Relaxed structures: Ru4Ir4Co

Films of Ru4Ir4Co were cut with (100) or (110) faces. Each has the bulk's composition, and bare surfaces. Indices refer to the conventional cell of the ordered crystal (I4/mmm). The in-plane lattice was held at the bulk's, and all atoms relaxed.

The (100) surface of Ru4Ir4Co (I4/mmm), 8.0 Å film, spin-polarized, relaxed in PBEsol:
18
Lattice="3.751 0 0 0 7.9949 0 0 0 19.6514" pbc="T T F"
Ru 0 0 6.587
Ir 0 2.705 6.635
Ir 0 5.29 6.635
Ru 1.876 1.318 7.779
Ru 1.876 6.677 7.779
Co 1.876 3.997 7.891
Ru 0 0 9.105
Ir 0 2.672 9.17
Ir 0 5.323 9.17
Ir 1.876 1.326 10.481
Ru 1.876 3.997 10.547
Ir 1.876 6.669 10.481
Co 0 0 11.76
Ru 0 2.68 11.873
Ru 0 5.315 11.873
Ir 1.876 1.293 13.017
Ir 1.876 6.702 13.017
Ru 1.876 3.997 13.064

The (110) surface of Ru4Ir4Co (I4/mmm), 11.3 Å film, relaxed in PBEsol:
18
Lattice="5.9562 -0.0002 0 -1.181 3.5603 0 0 0 22.4606" pbc="T T F"
Ir 0 0 6.645
Ru 3.646 1.209 6.585
Ru 1.129 2.351 6.585
Ir 1.814 0.602 8.361
Co -0.591 1.78 8.385
Ir 2.961 2.958 8.361
Ir 0 0 10.288
Ru 3.564 1.182 10.331
Ru 1.211 2.378 10.331
Ru 1.802 0.598 12.13
Ru 2.974 2.962 12.13
Ir -0.591 1.78 12.173
Co 0 0 14.075
Ir 3.551 1.178 14.1
Ir 1.224 2.382 14.1
Ir -0.591 1.78 15.816
Ru 1.72 0.57 15.875
Ru 3.056 2.99 15.875
